SnGe4 (R3m)

The starting structure is that of Ge (Fd-3m), with 1/5 of the Ge replaced by Sn in one ordered arrangement.

Method
We optimised the atoms and lattice with plane-wave PBE in VASP, keeping the symmetry. For comparison we relaxed it with the machine-learned potential MACE-MPA-0 and SCAN (VASP).

Computing times, on virtual CPUs of a shared server
Method | k-points | One run
PBE (VASP) | 7×7×2 | 4.2 min on 2 CPUs
SCAN (VASP) | 7×7×2 | 3.7 min on 2 CPUs
HSE06 (VASP) | 4×4×1 | 6.5 min on 1 CPU
MACE-MPA-0 | n/a | under 1 s on 1 CPU
One run is the wall time to compute the 10-atom cell from scratch, at fixed geometry with those k-points, plus any analysis of its bands, orbitals and charges, which differs between methods.

Properties
Formation energy (eV/atom): PBE gives 0.044, MACE-MPA-0 gives 0.037, SCAN gives 0.056
Volume per atom (Å³): PBE gives 26.35, MACE-MPA-0 gives 25.61, SCAN gives 25.32
Bulk modulus (GPa): MACE-MPA-0 gives 63
Highest TO phonon at Γ (cm⁻¹): PBE gives 256, MACE-MPA-0 gives 252

It has no band gap in PBE.

Stability
At 0 K, PBE finds no imaginary vibration at the zone centre. In PBE it is unstable against its elements.

Structure
data_SnGe4
_symmetry_space_group_name_H-M 'R3m'
_symmetry_Int_Tables_number 160
_cell_length_a 4.213
_cell_length_b 4.213
_cell_length_c 51.428
_cell_angle_alpha 90
_cell_angle_beta 90
_cell_angle_gamma 120
loop_
_atom_site_label
_atom_site_fract_x
_atom_site_fract_y
_atom_site_fract_z
Ge1 0 0 0.9999
Ge2 0 0 0.6517
Ge3 0 0 0.2469
Ge4 0 0 0.1984
Ge5 0 0 0.8501
Ge6 0 0 0.8014
Ge7 0 0 0.4531
Ge8 0 0 0.0484
Sn1 0 0 0.5994
Sn2 0 0 0.4008

Sn has 4 Ge at 2.62 to 2.69 Å.